Relaxed structures: PtNiSi2

Films of PtNiSi2 with (110) faces were cut to different thicknesses. Each has the bulk's composition, and bare surfaces. The in-plane lattice was held at the bulk's, and all atoms relaxed.

PtNiSi2 (P4mm), relaxed in LDA (VASP):
{"group": "P4mm", "cell": {"a": 3.253, "c": 4.824}, "sites": [["Ni", "1b", 0.5, 0.5, 0.3258], ["Pt", "1a", 0, 0, 0.6585], ["Si", "1a", 0, 0, 0.165], ["Si", "1b", 0.5, 0.5, 0.8506]]}

The (110) surface of PtNiSi2 (P4mm), 4.6 Å film, relaxed in LDA (VASP):
8
Lattice="4.8235 0 0 0 4.6011 0 0 0 15.3002" pbc="T T F"
Pt 1.59 2.301 6.37
Si 0.793 0 6.56
Ni 3.262 0 6.616
Si 4.002 2.301 6.552
Si 4.002 0 8.748
Si 0.793 2.301 8.74
Ni 3.262 2.301 8.684
Pt 1.59 0 8.93

The (110) surface of PtNiSi2 (P4mm), 6.9 Å film, relaxed in LDA (VASP):
12
Lattice="4.8235 0 0 0 4.6011 0 0 0 17.6005" pbc="T T F"
Si 0.755 0 6.439
Pt 1.612 2.301 6.485
Si 4.011 2.301 6.539
Ni 3.262 0 6.65
Pt 1.604 0 8.8
Si 4.034 0 8.8
Si 0.749 2.301 8.8
Ni 3.272 2.301 8.8
Ni 3.262 0 10.951
Pt 1.612 2.301 11.116
Si 4.011 2.301 11.061
Si 0.755 0 11.161

The (110) surface of PtNiSi2 (P4mm), 9.2 Å film, relaxed in LDA (VASP):
16
Lattice="4.8235 0 0 0 4.6011 0 0 0 19.9007" pbc="T T F"
Pt 1.599 2.301 6.417
Si 0.771 0 6.478
Si 3.987 2.301 6.521
Ni 3.24 0 6.648
Si 0.744 2.301 8.684
Si 4.04 0 8.762
Ni 3.29 2.301 8.82
Pt 1.624 0 8.906
Pt 1.624 2.301 10.994
Ni 3.29 0 11.08
Si 4.04 2.301 11.139
Si 0.744 0 11.217
Ni 3.24 2.301 13.253
Si 3.987 0 13.38
Si 0.771 2.301 13.422
Pt 1.599 0 13.484
